Relaxed structures: Ga2CS

In Ga2CS, one Ga atom in 14 (3-fold site) was replaced by Zn, Ge or Cd. All runs used one cell of 28 atoms, in which the atoms and the lattice relaxed.

Zn substituting for Ga (3-fold site) in Ga2CS (R3m), 1 in 14, relaxed in PBEsol (VASP) (doubtful):
{"group": "R3", "cell": {"a": 9.169, "c": 18.298}, "sites": [["C", "3a", 0, 0, 0.4123], ["C", "9b", 0.0466, 0.238, 0.0792], ["C", "9b", 0.1391, 0.7152, 0.4125], ["Ga", "3a", 0, 0, 0.3055], ["Ga", "9b", 0.0474, 0.2368, 0.9726], ["Ga", "9b", 0.0479, 0.2385, 0.4324], ["Ga", "9b", 0.142, 0.7135, 0.7661], ["Ga", "9b", 0.1431, 0.7144, 0.307], ["S", "3a", 0, 0, 0.9082], ["S", "9b", 0.0476, 0.2378, 0.5753], ["S", "9b", 0.1434, 0.715, 0.9077], ["Zn", "3a", 0, 0, 0.7651]]}

Ge substituting for Ga (3-fold site) in Ga2CS (R3m), 1 in 14, relaxed in PBEsol (VASP) (doubtful):
{"group": "R3", "cell": {"a": 9.129, "c": 18.367}, "sites": [["C", "3a", 0, 0, 0.4127], ["C", "9b", 0.0501, 0.2395, 0.0798], ["C", "9b", 0.146, 0.7128, 0.4123], ["Ga", "3a", 0, 0, 0.3067], ["Ga", "9b", 0.047, 0.2378, 0.4324], ["Ga", "9b", 0.0491, 0.2386, 0.974], ["Ga", "9b", 0.1442, 0.7138, 0.3056], ["Ga", "9b", 0.1455, 0.7165, 0.7662], ["Ge", "3a", 0, 0, 0.7642], ["S", "3a", 0, 0, 0.908], ["S", "9b", 0.0478, 0.2396, 0.5746], ["S", "9b", 0.1426, 0.7141, 0.908]]}

Cd substituting for Ga (3-fold site) in Ga2CS (R3m), 1 in 14, spin-polarized, relaxed in PBEsol (VASP) (doubtful):
{"group": "R3", "cell": {"a": 9.246, "c": 18.399}, "sites": [["C", "3a", 0, 0, 0.5885], ["C", "9b", 0.0524, 0.7926, 0.2564], ["C", "9b", 0.1395, 0.4293, 0.587], ["Cd", "3a", 0, 0, 0.2312], ["Ga", "3a", 0, 0, 0.695], ["Ga", "9b", 0.0428, 0.8087, 0.9013], ["Ga", "9b", 0.0485, 0.807, 0.3606], ["Ga", "9b", 0.1407, 0.4269, 0.693], ["Ga", "9b", 0.1432, 0.4317, 0.2348], ["S", "3a", 0, 0, 0.0863], ["S", "9b", 0.0509, 0.8124, 0.7594], ["S", "9b", 0.1438, 0.4295, 0.0904]]}
